MgZn3GeO6 (R3m)

MgZn3GeO6 was built from MgZn3SnO6 (R3m; itself made from Zn3In2O6 by substitution) by replacing Sn by Ge.

Method
VASP relaxed the cell in PBE, with PBE PAW potentials (O, Mg, Zn, Ge_d), a 520 eV cutoff, Gaussian smearing of 0.02 eV. A copy was also relaxed with the machine-learned potential SevenNet-l3i5.

Computing times, on virtual CPUs of a shared server
Method | k-points | One run
PBE (VASP) | 9×9×9 | 2.3 min on 4 CPUs
SevenNet-l3i5 | n/a | 1.1 s on 1 CPU
One run is the wall time to compute the 11-atom cell from scratch, at fixed geometry with those k-points, plus any analysis of its bands, orbitals and charges, which differs between methods.

A machine-learned potential finds that this structure, once disturbed, distorts and gains at least 43 meV per atom.

Structure
The crystal is trigonal, R3m (No. 160, hexagonal axes), with a = 3.270 Å, c = 41.492 Å. Its sites are O 3a (0, 0, 0.0813), 3a (0, 0, 0.9382), 3a (0, 0, 0.8101), 3a (0, 0, 0.2074), 3a (0, 0, 0.6837), 3a (0, 0, 0.3126); Mg 3a (0, 0, 0.1296); Zn 3a (0, 0, 0.7321), 3a (0, 0, 0.2562), 3a (0, 0, 0.8587); Ge 3a (0, 0, 0.9902). Mg has 4 O at 1.97 to 2.00 Å; Ge has 7 O at 1.94 to 2.19 Å.

Properties
Method | Band gap (eV) | Formation energy (eV/atom) | Volume per atom (Å³)
PBE | 0.28 | −1.550 | 11.65
SevenNet-l3i5 | n/a | −1.546 | 11.66

The PBE gap is so narrow that the bands may be crossed or inverted.

Stability
At 0 K, SevenNet-l3i5 finds it unstable against strain.